Relaxed structures: Sc5InN6

In Sc5InN6, every In atom was replaced by Al, Ga or Y. Each began in the structure of Sc5InN6, and the atoms and the lattice relaxed within its symmetry.

Sc5GaN6 (P2/m), held on the lattice of Sc5InN6, relaxed in PBEsol (Quantum ESPRESSO):
{"group": "P2/m", "cell": {"a": 5.508, "b": 3.185, "c": 7.779, "beta": 90.31}, "sites": [["Ga", "1e", 0.5, 0.5, 0], ["N", "1c", 0, 0, 0.5], ["N", "1h", 0.5, 0.5, 0.5], ["N", "2m", 0.3399, 0, 0.8387], ["N", "2n", 0.1612, 0.5, 0.1676], ["Sc", "1a", 0, 0, 0], ["Sc", "2m", 0.3321, 0, 0.3304], ["Sc", "2n", 0.1693, 0.5, 0.6684]]}
